Computed properties of HfSn3S7Te (P3m1)

The starting structure is that of SnS2 (P6_3mc), with 1/8 of the S replaced by Te and 1/4 of the Sn replaced by Hf in one ordered arrangement.

How was it computed?
The geometry is from r2SCAN+rVV10 (VASP, 500 eV cutoff) under symmetry constraints. Values from rev-vdW-DF2 (VASP) follow a separate relaxation.

Computing times, on virtual CPUs of a shared Intel Xeon server
Method | k-points | One run
r2SCAN+rVV10 (VASP) | 10×10×2 | 3.8 min on 8 CPUs
rev-vdW-DF2 (VASP) | 10×10×2 | 3.9 min on 8 CPUs
TPSS (VASP) | 10×10×2 | 26 min on 2 CPUs
HSE06 (VASP) | 10×10×2 | 59 min on 16 CPUs
One run is the wall time to compute the 12-atom cell from scratch, at fixed geometry with those k-points, plus any analysis of its bands, orbitals and charges, which differs between methods. HSE06 (VASP) takes its exact exchange from every second k-point along each axis.

The formation energy's elemental references include the S8 molecule. The density of states is a broadened average over interpolated bands, and can be 20% or more from the value at the Fermi level itself.

Where are the atoms?
The crystal is trigonal, P3m1 (No. 156), with a = 3.699 Å, c = 24.265 Å. Its sites are S 1c (2/3, 1/3, 0.3845), 1b (1/3, 2/3, 0.1136), 1a (0, 0, 0.9936), 1c (2/3, 1/3, 0.8700), 1b (1/3, 2/3, 0.6262), 1a (0, 0, 0.5107), 1a (0, 0, 0.7504); Sn 1b (1/3, 2/3, 0.3246), 1c (2/3, 1/3, 0.0532), 1b (1/3, 2/3, 0.8102); Te 1a (0, 0, 0.2445); Hf 1c (2/3, 1/3, 0.5685).

What does the calculation predict?
Property | r2SCAN+rVV10 | rev-vdW-DF2
Formation energy (eV/atom) | −0.813 | −0.733
Volume per atom (Å³) | 23.96 | 23.86
Density of states within 0.4 eV of E_F (states/eV per atom) | 0.15 | 0.21

It has no band gap in r2SCAN+rVV10, and the states at the Fermi level are mainly Te p, Sn s and S p. It has none in HSE06 either.